Monoclinic Mg4AuBi2Sb3 from first principles

The starting structure is that of CaMg2Bi2 (P-3m1), with Ca replaced by equal parts of Au and Sb and half of the Bi replaced by Sb in one ordered arrangement.

How was it computed?
The geometry is from PBE (VASP, 450 eV cutoff) under symmetry constraints.

Computing times, on virtual CPUs of a shared server
Method | k-points | One run
PBE (VASP) | 5×7×4 | 2.9 min on 2 CPUs
One run is the wall time to compute the 10-atom cell from scratch, at fixed geometry with those k-points, plus any analysis of its bands, orbitals and charges, which differs between methods.

A machine-learned potential finds that this structure, once disturbed, distorts and gains at least 5 meV per atom. The density of states is a broadened average over interpolated bands, and can be 20% or more from the value at the Fermi level itself. The orbitals' densities at the program's own Fermi level add up to more than the PBE density of states. Two such values in three are over 10% too low, and some by half.

What does the calculation predict?
Property | PBE
Formation energy (eV/atom) | −0.102
Volume per atom (Å³) | 30.94
Density of states at E_F (states/eV per atom) | 0.09

It has no band gap in PBE. The machine-learned potential MACE-MPA-0 has no result, as it relaxes the parent to another structure.

Where are the atoms?
data_Mg4AuBi2Sb3
_symmetry_space_group_name_H-M 'Pm'
_symmetry_Int_Tables_number 6
_cell_length_a 7.433
_cell_length_b 4.77
_cell_length_c 8.745
_cell_angle_alpha 90
_cell_angle_beta 93.92
_cell_angle_gamma 90
loop_
_atom_site_label
_atom_site_fract_x
_atom_site_fract_y
_atom_site_fract_z
Mg1 0.62 0.5 0.8193
Mg2 0.3211 0 0.655
Mg3 0.6903 0 0.3101
Mg4 0.3882 0.5 0.1432
Sb1 0.0336 0 0.0219
Sb2 0.7212 0 0.6304
Sb3 0.2341 0.5 0.8248
Au1 0.9092 0.5 0.6579
Bi1 0.797 0.5 0.1297
Bi2 0.2854 0 0.3076